WAsI (P63mc)

This crystal was built from WAsCl (P63mc; itself made from WS2 by substitution) by replacing Cl by I.

Method
We optimised the atoms and lattice with plane-wave PBE+D3(BJ) in VASP, keeping the symmetry. For comparison we relaxed it with LDA (GPAW).

Computing times, on virtual CPUs of a shared server
Method | k-points | One run
PBE+D3(BJ) (VASP) | 9×9×2 | not given
LDA (GPAW) | 9×9×2 | 65 s on 2 CPUs
r2SCAN+rVV10 (VASP) | 9×9×2 | not given
One run is the wall time to compute the 6-atom cell from scratch, at fixed geometry with those k-points, plus any analysis of its bands, orbitals and charges, which differs between methods.

The formation energy's elemental references include the I2 molecule.

Properties
Property | Method and value
Formation energy (eV/atom) | PBE+D3(BJ) gives 0.105, LDA gives 0.039
Volume per atom (Å³) | PBE+D3(BJ) gives 21.42, LDA gives 20.98
Bulk modulus (GPa) | PBE+D3(BJ) gives 64
Highest TO phonon at Γ (cm⁻¹) | PBE+D3(BJ) gives 268

It has no band gap in PBE+D3(BJ). Local-orbital optB88-vdW in the program CP2K disagrees on the volume per atom, giving 23.43 Å³.

Stability
At 0 K, PBE+D3(BJ) finds no imaginary vibration at the zone centre. In PBE+D3(BJ) it is unstable against its elements.

Structure
Hexagonal, P63mc (No. 186), with a = 3.386 Å, c = 12.948 Å
I 2b (1/3, 2/3, 0.3930)
As 2b (1/3, 2/3, 0.1144)
W 2b (2/3, 1/3, 0.2426)